Relaxed structures: Ba2TaRuO6

In Ba2TaRuO6, one Ta atom in 4 was replaced by Nb, In or Sb. All runs used one cell of 40 atoms, in which the atoms and the lattice relaxed.

Ba2TaRuO6 (Fm-3m), spin-polarized, relaxed in r2SCAN:
{"group": "Fm-3m", "cell": {"a": 8.107}, "sites": [["Ba", "8c", 0.25, 0.25, 0.25], ["O", "24e", 0, 0, 0.2541], ["Ru", "4a", 0, 0, 0], ["Ta", "4b", 0, 0, 0.5]]}

Ba2TaRuO6 (Fm-3m), spin-polarized, relaxed in r2SCAN+D3(BJ):
{"group": "Fm-3m", "cell": {"a": 8.085}, "sites": [["Ba", "8c", 0.25, 0.25, 0.25], ["O", "24e", 0, 0, 0.2539], ["Ru", "4a", 0, 0, 0], ["Ta", "4b", 0, 0, 0.5]]}

Nb substituting for Ta in Ba2TaRuO6 (Fm-3m), 1 in 4, spin-polarized, relaxed in r2SCAN:
{"group": "Pm-3m", "cell": {"a": 8.106}, "sites": [["Ba", "8g", 0.2502, 0.2502, 0.2502], ["Nb", "1b", 0.5, 0.5, 0.5], ["O", "6e", 0, 0, 0.2539], ["O", "6f", 0.253, 0.5, 0.5], ["O", "12h", 0, 0.2457, 0.5], ["Ru", "1a", 0, 0, 0], ["Ru", "3c", 0, 0.5, 0.5], ["Ta", "3d", 0, 0, 0.5]]}

Nb substituting for Ta in Ba2TaRuO6 (Fm-3m), 1 in 4, spin-polarized, relaxed in PBEsol:
{"group": "Pm-3m", "cell": {"a": 8.043}, "sites": [["Ba", "8g", 0.2504, 0.2504, 0.2504], ["Nb", "1b", 0.5, 0.5, 0.5], ["O", "6e", 0, 0, 0.2525], ["O", "6f", 0.2518, 0.5, 0.5], ["O", "12h", 0, 0.2473, 0.5], ["Ru", "1a", 0, 0, 0], ["Ru", "3c", 0, 0.5, 0.5], ["Ta", "3d", 0, 0, 0.5]]}

Nb substituting for Ta in Ba2TaRuO6 (Fm-3m), 1 in 4, spin-polarized, relaxed in r2SCAN+D3(BJ):
{"group": "Pm-3m", "cell": {"a": 8.084}, "sites": [["Ba", "8g", 0.2502, 0.2502, 0.2502], ["Nb", "1b", 0.5, 0.5, 0.5], ["O", "6e", 0, 0, 0.2537], ["O", "6f", 0.2528, 0.5, 0.5], ["O", "12h", 0, 0.2459, 0.5], ["Ru", "1a", 0, 0, 0], ["Ru", "3c", 0, 0.5, 0.5], ["Ta", "3d", 0, 0, 0.5]]}

In substituting for Ta in Ba2TaRuO6 (Fm-3m), 1 in 4, spin-polarized, relaxed in r2SCAN:
{"group": "Pm-3m", "cell": {"a": 8.14}, "sites": [["Ba", "8g", 0.2501, 0.2501, 0.2501], ["In", "1b", 0.5, 0.5, 0.5], ["O", "6e", 0, 0, 0.2556], ["O", "6f", 0.2389, 0.5, 0.5], ["O", "12h", 0, 0.2457, 0.5], ["Ru", "1a", 0, 0, 0], ["Ru", "3c", 0, 0.5, 0.5], ["Ta", "3d", 0, 0, 0.5]]}

In substituting for Ta in Ba2TaRuO6 (Fm-3m), 1 in 4, spin-polarized, relaxed in PBEsol:
{"group": "Pm-3m", "cell": {"a": 8.078}, "sites": [["Ba", "8g", 0.2517, 0.2517, 0.2517], ["In", "1b", 0.5, 0.5, 0.5], ["O", "6e", 0, 0, 0.253], ["O", "6f", 0.24, 0.5, 0.5], ["O", "12h", 0, 0.2472, 0.5], ["Ru", "1a", 0, 0, 0], ["Ru", "3c", 0, 0.5, 0.5], ["Ta", "3d", 0, 0, 0.5]]}

In substituting for Ta in Ba2TaRuO6 (Fm-3m), 1 in 4, spin-polarized, relaxed in r2SCAN+D3(BJ):
{"group": "Pm-3m", "cell": {"a": 8.117}, "sites": [["Ba", "8g", 0.2503, 0.2503, 0.2503], ["In", "1b", 0.5, 0.5, 0.5], ["O", "6e", 0, 0, 0.2552], ["O", "6f", 0.2391, 0.5, 0.5], ["O", "12h", 0, 0.2459, 0.5], ["Ru", "1a", 0, 0, 0], ["Ru", "3c", 0, 0.5, 0.5], ["Ta", "3d", 0, 0, 0.5]]}

Sb substituting for Ta in Ba2TaRuO6 (Fm-3m), 1 in 4, spin-polarized, relaxed in r2SCAN:
{"group": "Pm-3m", "cell": {"a": 8.116}, "sites": [["Ba", "8g", 0.2507, 0.2507, 0.2507], ["O", "6e", 0, 0, 0.2562], ["O", "6f", 0.2573, 0.5, 0.5], ["O", "12h", 0, 0.2474, 0.5], ["Ru", "1a", 0, 0, 0], ["Ru", "3c", 0, 0.5, 0.5], ["Sb", "1b", 0.5, 0.5, 0.5], ["Ta", "3d", 0, 0, 0.5]]}

Sb substituting for Ta in Ba2TaRuO6 (Fm-3m), 1 in 4, spin-polarized, relaxed in PBEsol:
{"group": "Pm-3m", "cell": {"a": 8.059}, "sites": [["Ba", "8g", 0.2496, 0.2496, 0.2496], ["O", "6e", 0, 0, 0.253], ["O", "6f", 0.2538, 0.5, 0.5], ["O", "12h", 0, 0.2475, 0.5], ["Ru", "1a", 0, 0, 0], ["Ru", "3c", 0, 0.5, 0.5], ["Sb", "1b", 0.5, 0.5, 0.5], ["Ta", "3d", 0, 0, 0.5]]}

Sb substituting for Ta in Ba2TaRuO6 (Fm-3m), 1 in 4, spin-polarized, relaxed in r2SCAN+D3(BJ):
{"group": "Pm-3m", "cell": {"a": 8.094}, "sites": [["Ba", "8g", 0.2508, 0.2508, 0.2508], ["O", "6e", 0, 0, 0.256], ["O", "6f", 0.2572, 0.5, 0.5], ["O", "12h", 0, 0.2476, 0.5], ["Ru", "1a", 0, 0, 0], ["Ru", "3c", 0, 0.5, 0.5], ["Sb", "1b", 0.5, 0.5, 0.5], ["Ta", "3d", 0, 0, 0.5]]}
